Trigonal HfTaTe4 from first principles

The starting structure is that of ZrTaTe4 (P-3m1), with Zr replaced by Hf.

Method
Structure relaxed by PBE+D3(BJ) in the program VASP.

Computing times, on virtual CPUs of a shared server
Method | k-points | One run
PBE+D3(BJ) (VASP) | 11×11×3 | 97 s on 1 CPU
r2SCAN+rVV10 (VASP) | 11×11×3 | 6.9 min on 1 CPU
One run is the wall time to compute the 6-atom cell from scratch, at fixed geometry with those k-points, plus any analysis of its bands, orbitals and charges, which differs between methods.

The plasma energy is the unscreened one, from the bands' slopes on the Fermi surface, which was sampled on a fine grid of its own, and not on the k-mesh. It is not the plasmon's energy, which is shifted by transitions between bands. Among metals that have been measured, Drude fits to optical data mostly come within 10% of such values for simple and noble metals. They are up to about 40% lower for transition metals and their compounds, and lower still for strongly correlated ones. The mean over directions is a root mean square, and can be far from the value in any one direction: here the values in the basal plane and along c differ by a factor of up to 2.5. Spin-orbit coupling can matter with Hf and Ta: in tests on metals with 5d elements, it lowered the plasma energy by 5% typically and 17% at most. The product ρλ of resistivity and mean free path follows from the Fermi surface alone, which was sampled on a fine grid of its own, and not on the k-mesh. It assumes one mean free path λ for all electrons, and gives neither ρ nor λ by itself. The smaller it is, the less resistivity a thin film's or wire's surfaces add. As a guide to real films it is rough: among metals that have been measured, fits to resistivity against thickness match it for some, and are larger for most, at times tenfold. The mean over directions is a harmonic one, and can be far from the value in any one direction: here the values in the basal plane and along c differ by a factor of up to 4.7. Spin-orbit coupling can matter with Hf and Ta: in tests on W and Pt, it raised ρλ by 10 to 25%.

Structure
The crystal is trigonal (P-3m1). Its primitive cell in POSCAR format:
HfTaTe4
1.0
3.7506 0 0
-1.8753 3.2481 0
0 0 13.1958
Te Hf Ta
4 1 1
Direct
0.3333 0.6667 0.8649
0.3333 0.6667 0.3597
0.6667 0.3333 0.6403
0.6667 0.3333 0.1351
0 0 0.5
0 0 0

Properties
Method | Formation energy (eV/atom) | Volume per atom (Å³) | Drude plasma energy (mean over directions), in eV | Resistivity times mean free path, ρλ (mean over directions), in 10⁻¹⁶ Ω m²
PBE+D3(BJ) | −0.547 | 26.79 | 3.70 | 19.0

It has no band gap in PBE+D3(BJ), and the states at the Fermi level are mainly Ta d and Te p.

Stability
At 0 K, PBE+D3(BJ) in the program GPAW finds no imaginary vibration at the zone centre.